Relaxed structures: Rb2SnSb2

In Rb2SnSb2, every Sn atom was replaced by Si, Ge or Pb. Each began in the structure of Rb2SnSb2, and the atoms and the lattice relaxed within its symmetry.

Rb2SnSb2 (Ibam), relaxed in PBEsol (our DFT code):
{"group": "Ibam", "cell": {"a": 7.697, "b": 14.787, "c": 7.434}, "sites": [["Rb", "8j", 0.17, 0.3606, 0.5], ["Sb", "8j", 0.1813, 0.11, 0.5], ["Sn", "4a", 0, 0, 0.25]]}

Rb2SnSb2 (Ibam), relaxed in BEEF-vdW (VASP):
{"group": "Ibam", "cell": {"a": 7.953, "b": 15.22, "c": 7.629}, "sites": [["Rb", "8j", 0.1672, 0.36, 0.5], ["Sb", "8j", 0.1796, 0.1088, 0.5], ["Sn", "4a", 0, 0, 0.25]]}

Rb2SnSb2 (Ibam), relaxed in LDA (CP2K):
{"group": "Ibam", "cell": {"a": 7.571, "b": 14.521, "c": 7.346}, "sites": [["Rb", "8j", 0.1674, 0.3615, 0.5], ["Sb", "8j", 0.1799, 0.1119, 0.5], ["Sn", "4a", 0, 0, 0.25]]}

Rb2SiSb2 (Ibam), relaxed in PBEsol (our DFT code):
{"group": "Ibam", "cell": {"a": 7.546, "b": 14.496, "c": 6.964}, "sites": [["Rb", "8j", 0.1681, 0.3615, 0.5], ["Sb", "8j", 0.1603, 0.1043, 0.5], ["Si", "4a", 0, 0, 0.25]]}

Rb2SiSb2 (Ibam), relaxed in r2SCAN (our DFT code):
{"group": "Ibam", "cell": {"a": 7.656, "b": 14.689, "c": 7.029}, "sites": [["Rb", "8j", 0.1689, 0.3602, 0.5], ["Sb", "8j", 0.161, 0.1015, 0.5], ["Si", "4a", 0, 0, 0.25]]}

Rb2SiSb2 (Ibam), relaxed in BEEF-vdW (VASP):
{"group": "Ibam", "cell": {"a": 7.78, "b": 14.888, "c": 7.13}, "sites": [["Rb", "8j", 0.1658, 0.3607, 0.5], ["Sb", "8j", 0.1578, 0.1022, 0.5], ["Si", "4a", 0, 0, 0.25]]}

Rb2SiSb2 (Ibam), relaxed in LDA (CP2K):
{"group": "Ibam", "cell": {"a": 7.429, "b": 14.235, "c": 6.894}, "sites": [["Rb", "8j", 0.1656, 0.3622, 0.5], ["Sb", "8j", 0.1612, 0.1062, 0.5], ["Si", "4a", 0, 0, 0.25]]}

Rb2GeSb2 (Ibam), relaxed in PBEsol (our DFT code):
{"group": "Ibam", "cell": {"a": 7.566, "b": 14.559, "c": 7.114}, "sites": [["Ge", "4a", 0, 0, 0.25], ["Rb", "8j", 0.1696, 0.3626, 0.5], ["Sb", "8j", 0.1645, 0.1069, 0.5]]}

Rb2GeSb2 (Ibam), relaxed in r2SCAN (our DFT code):
{"group": "Ibam", "cell": {"a": 7.676, "b": 14.751, "c": 7.178}, "sites": [["Ge", "4a", 0, 0, 0.25], ["Rb", "8j", 0.171, 0.3614, 0.5], ["Sb", "8j", 0.1652, 0.104, 0.5]]}

Rb2GeSb2 (Ibam), relaxed in BEEF-vdW (VASP):
{"group": "Ibam", "cell": {"a": 7.813, "b": 14.993, "c": 7.309}, "sites": [["Ge", "4a", 0, 0, 0.25], ["Rb", "8j", 0.1673, 0.3616, 0.5], ["Sb", "8j", 0.1633, 0.1052, 0.5]]}

Rb2GeSb2 (Ibam), relaxed in LDA (CP2K):
{"group": "Ibam", "cell": {"a": 7.45, "b": 14.292, "c": 7.023}, "sites": [["Ge", "4a", 0, 0, 0.25], ["Rb", "8j", 0.1675, 0.3635, 0.5], ["Sb", "8j", 0.1649, 0.1089, 0.5]]}

Rb2PbSb2 (Ibam), relaxed in PBEsol (our DFT code):
{"group": "Ibam", "cell": {"a": 7.74, "b": 14.864, "c": 7.599}, "sites": [["Pb", "4a", 0, 0, 0.25], ["Rb", "8j", 0.1712, 0.3615, 0.5], ["Sb", "8j", 0.1869, 0.1131, 0.5]]}

Rb2PbSb2 (Ibam), relaxed in BEEF-vdW (VASP):
{"group": "Ibam", "cell": {"a": 8.012, "b": 15.335, "c": 7.805}, "sites": [["Pb", "4a", 0, 0, 0.25], ["Rb", "8j", 0.1686, 0.3609, 0.5], ["Sb", "8j", 0.1864, 0.1122, 0.5]]}

Rb2PbSb2 (Ibam), relaxed in LDA (CP2K):
{"group": "Ibam", "cell": {"a": 7.603, "b": 14.58, "c": 7.462}, "sites": [["Pb", "4a", 0, 0, 0.25], ["Rb", "8j", 0.1683, 0.3625, 0.5], ["Sb", "8j", 0.1839, 0.1148, 0.5]]}

Rb2GeSb2 (Ibam), held on the lattice of Rb2SnSb2, relaxed in HSE06 (our DFT code):
{"group": "Ibam", "cell": {"a": 7.831, "b": 14.95, "c": 7.522}, "sites": [["Ge", "4a", 0, 0, 0.25], ["Rb", "8j", 0.1731, 0.3611, 0.5], ["Sb", "8j", 0.1599, 0.1001, 0.5]]}

Rb2GeSb2 (Ibam), held on the lattice of Rb2SnSb2, relaxed in PBEsol (our DFT code):
{"group": "Ibam", "cell": {"a": 7.697, "b": 14.787, "c": 7.434}, "sites": [["Ge", "4a", 0, 0, 0.25], ["Rb", "8j", 0.1725, 0.3621, 0.5], ["Sb", "8j", 0.1603, 0.1034, 0.5]]}

Rb2GeSb2 (Ibam), held on the lattice of Rb2SnSb2, relaxed in r2SCAN (our DFT code):
{"group": "Ibam", "cell": {"a": 7.809, "b": 14.983, "c": 7.497}, "sites": [["Ge", "4a", 0, 0, 0.25], ["Rb", "8j", 0.174, 0.3614, 0.5], ["Sb", "8j", 0.1609, 0.101, 0.5]]}

Rb2GeSb2 (Ibam), held on the lattice of Rb2SnSb2, relaxed in BEEF-vdW (VASP):
{"group": "Ibam", "cell": {"a": 7.953, "b": 15.219, "c": 7.628}, "sites": [["Ge", "4a", 0, 0, 0.25], ["Rb", "8j", 0.17, 0.3615, 0.5], ["Sb", "8j", 0.1597, 0.1022, 0.5]]}

Rb2GeSb2 (Ibam), held on the lattice of Rb2SnSb2, relaxed in LDA (CP2K):
{"group": "Ibam", "cell": {"a": 7.571, "b": 14.521, "c": 7.346}, "sites": [["Ge", "4a", 0, 0, 0.25], ["Rb", "8j", 0.1701, 0.3628, 0.5], ["Sb", "8j", 0.161, 0.1054, 0.5]]}
